Monoclinic GaScAl2O6 from first principles

GaScAl2O6 was derived from LuScAl2O6 (P21/c; itself made from LaLuO3 by substitution) by replacing Lu by In, then replacing In by Ga.

Method
We optimised the atoms and lattice with plane-wave PBE, keeping the symmetry. We then ran the hybrid r2SCANh on the result. For comparison we relaxed it with the machine-learned potential MACE-MPA-0.

Computing times, on virtual CPUs of a shared Intel Xeon (Granite Rapids) server
Method | k-points | One run
PBE | 3×4×4 | 76 s on 1 CPU
r2SCAN | 3×4×4 | 40 s on 1 CPU
r2SCANh | 2×3×3 | 3.7 min on 2 CPUs
MACE-MPA-0 | n/a | under 1 s on 1 CPU
One run is the wall time to compute the 20-atom cell from scratch, at fixed geometry with those k-points, plus any analysis of its bands, orbitals and charges, which differs between methods.

A machine-learned potential finds that this structure, once disturbed, distorts and gains at least 26 meV per atom.

Properties
Property | Method and value
Band gap (eV) | PBE gives 2.62, r2SCANh gives 4.13
Formation energy (eV/atom) | PBE gives −2.637, MACE-MPA-0 gives −2.820
Volume per atom (Å³) | PBE gives 10.13, MACE-MPA-0 gives 10.06
Bulk modulus (GPa) | PBE gives 166
Harmonic-mean electron mass (m_e) | PBE gives 0.383
Harmonic-mean hole mass (m_e) | PBE gives 1.34

In PBE the gap is direct; the valence edge is mainly O p.

Stability
At 0 K, PBE finds it unstable, with imaginary vibration at the zone centre (down to 161i cm⁻¹).

Structure
data_GaScAl2O6
_symmetry_space_group_name_H-M 'P21/c'
_symmetry_Int_Tables_number 14
_cell_length_a 7.941
_cell_length_b 5.028
_cell_length_c 5.093
_cell_angle_alpha 90
_cell_angle_beta 95.21
_cell_angle_gamma 90
loop_
_atom_site_label
_atom_site_fract_x
_atom_site_fract_y
_atom_site_fract_z
O1 0.0972 0.6446 0.3567
O2 0.5697 0.1613 0.1771
O3 0.2622 0.1447 0.3572
Al1 0.2771 0.0183 0.0102
Sc1 0 0 0.5
Ga1 0.5 0 0.5